Relaxed structures: TiPt2Ga

Films of TiPt2Ga with (10-10) faces were cut to different thicknesses. Each has the bulk's composition, and bare surfaces. Indices refer to the conventional cell of the ordered crystal (P63/mmc). The in-plane lattice was held at the bulk's, and all atoms relaxed.

TiPt2Ga (P63/mmc), relaxed in PBEsol (VASP):
{"group": "P6_3/mmc", "cell": {"a": 4.198, "c": 8.267}, "sites": [["Ga", "2a", 0, 0, 0], ["Pt", "4f", "1/3", "2/3", 0.5885], ["Ti", "2c", "1/3", "2/3", 0.25]]}

The (10-10) surface of TiPt2Ga (P63/mmc), 3.6 Å film, relaxed in r2SCAN (VASP):
8
Lattice="4.2119 0 0 0 8.3439 0 0 0 15.424" pbc="T T F"
Pt 0 4.798 6.315
Pt 0 7.717 6.315
Ti 0 2.086 7.172
Ga 2.106 0 7.712
Ga 2.106 4.172 7.712
Ti 0 6.258 8.252
Pt 0 0.627 9.109
Pt 0 3.545 9.109

The (10-10) surface of TiPt2Ga (P63/mmc), 3.6 Å film, relaxed in PBEsol (VASP):
8
Lattice="4.198 0 0 0 8.2675 0 0 0 15.424" pbc="T T F"
Pt 0 4.802 6.361
Pt 0 7.599 6.361
Ti 0 2.067 7.09
Ga 2.099 0 7.712
Ga 2.099 4.134 7.712
Ti 0 6.201 8.334
Pt 0 0.668 9.063
Pt 0 3.465 9.063

The (10-10) surface of TiPt2Ga (P63/mmc), 7.3 Å film, relaxed in r2SCAN (VASP):
16
Lattice="4.2119 0 0 0 8.3439 0 0 0 19.06" pbc="T T F"
Pt 0 4.966 6.622
Pt 0 7.55 6.622
Ti 0 2.086 6.981
Ga 2.106 0.258 7.409
Ga 2.106 3.914 7.409
Ti 0 6.258 8.876
Pt 0 0.725 9.07
Pt 0 3.446 9.07
Pt 2.106 4.897 9.99
Pt 2.106 7.618 9.99
Ti 2.106 2.086 10.184
Ga 0 4.43 11.651
Ga 0 8.086 11.651
Ti 2.106 6.258 12.079
Pt 2.106 0.794 12.438
Pt 2.106 3.378 12.438

The (10-10) surface of TiPt2Ga (P63/mmc), 7.3 Å film, relaxed in PBEsol (VASP):
16
Lattice="4.198 0 0 0 8.2675 0 0 0 19.06" pbc="T T F"
Pt 0 4.919 6.652
Pt 0 7.482 6.652
Ti 0 2.067 6.981
Ga 2.099 0.273 7.425
Ga 2.099 3.861 7.425
Ti 0 6.201 8.894
Pt 0 0.717 9.071
Pt 0 3.417 9.071
Pt 2.099 4.851 9.989
Pt 2.099 7.55 9.989
Ti 2.099 2.067 10.166
Ga 0 4.407 11.635
Ga 0 7.995 11.635
Ti 2.099 6.201 12.079
Pt 2.099 0.786 12.408
Pt 2.099 3.348 12.408

The (10-10) surface of TiPt2Ga (P63/mmc), 10.9 Å film, relaxed in r2SCAN (VASP):
24
Lattice="4.2119 0 0 0 8.3439 0 0 0 22.696" pbc="T T F"
Pt 0 4.975 6.609
Pt 0 7.541 6.609
Ti 0 2.086 6.842
Ga 2.106 0.206 7.46
Ga 2.106 3.966 7.46
Ti 0 6.258 8.896
Pt 0 0.747 8.963
Pt 0 3.425 8.963
Pt 2.106 4.905 10.071
Pt 2.106 7.611 10.071
Ti 2.106 2.086 10.199
Ga 0 0 11.348
Ga 0 4.172 11.348
Ti 2.106 6.258 12.497
Pt 2.106 0.733 12.625
Pt 2.106 3.439 12.625
Pt 0 4.919 13.733
Pt 0 7.597 13.733
Ti 0 2.086 13.8
Ga 2.106 4.378 15.236
Ga 2.106 8.137 15.236
Ti 0 6.258 15.854
Pt 0 0.803 16.087
Pt 0 3.369 16.087

The (10-10) surface of TiPt2Ga (P63/mmc), 10.9 Å film, relaxed in PBEsol (VASP):
24
Lattice="4.198 0 0 0 8.2675 0 0 0 22.696" pbc="T T F"
Pt 0 4.929 6.645
Pt 0 7.472 6.645
Ti 0 2.067 6.853
Ga 2.099 0.237 7.465
Ga 2.099 3.897 7.465
Ti 0 6.201 8.917
Pt 0 0.739 8.972
Pt 0 3.395 8.972
Pt 2.099 4.857 10.072
Pt 2.099 7.544 10.072
Ti 2.099 2.067 10.207
Ga 0 0 11.348
Ga 0 4.134 11.348
Ti 2.099 6.201 12.489
Pt 2.099 0.724 12.624
Pt 2.099 3.41 12.624
Pt 0 4.872 13.724
Pt 0 7.529 13.724
Ti 0 2.067 13.779
Ga 2.099 4.371 15.231
Ga 2.099 8.03 15.231
Ti 0 6.201 15.843
Pt 0 0.795 16.051
Pt 0 3.338 16.051
